Computed properties of CdCoTe2 (P-4m2)

CdCoTe2 was built from CdMnTe2 (P-4m2; itself made from CdTe by substitution) by replacing Mn by Co.

Method
PBE: plane-wave DFT (VASP), gave the structure
mBJ: DFT with a model potential (VASP), at the PBE geometry
MACE-MPA-0: machine-learned potential, relaxed for itself

Computing times, on virtual CPUs of a shared server
Method | k-points | One run
PBE (VASP) | 7×7×7 | 4.9 min on 4 CPUs
mBJ (VASP) | 7×7×7 | 16 min on 8 CPUs
MACE-MPA-0 | n/a | under 1 s on 1 CPU
One run is the wall time to compute the 8-atom cell from scratch, at fixed geometry with those k-points, plus any analysis of its bands, orbitals and charges, which differs between methods.

Spin-orbit coupling is left out of the properties listed below, though the crystal holds Te. Bulk CdCoTe2 was computed with one antiparallel order, which can lower its symmetry. At its relaxed geometry under PBE, the parallel order ends about 180 meV per magnetic atom higher, and no other order was tried.

Structure
The crystal is tetragonal (P-4m2). Its 8-atom cell in extended XYZ format, in Å:
8
Lattice="-4.3945 -4.3945 0 -4.3945 4.3945 0 -4.3945 0 -6.2933" pbc="T T T"
Co -6.592 -2.197 -3.147
Co -6.592 2.197 -3.147
Cd 0 0 0
Cd -4.395 0 0
Te -4.395 2.197 -1.81
Te -10.986 0 -4.483
Te -4.395 -2.197 -1.81
Te -6.592 0 -4.483

Cd has 4 Te at 2.85 Å; Co has 4 Te at 2.57 Å.

Properties
Property | PBE | mBJ | MACE-MPA-0
Band gap (eV) | 0.19 | 1.62 | n/a
Formation energy (eV/atom) | −0.097 | n/a | −0.082
Volume per atom (Å³) | 30.38 | n/a | 30.41
Bulk modulus (GPa) | n/a | n/a | 36

Stability
At 0 K, MACE-MPA-0 finds no imaginary vibration in a supercell of 64 atoms.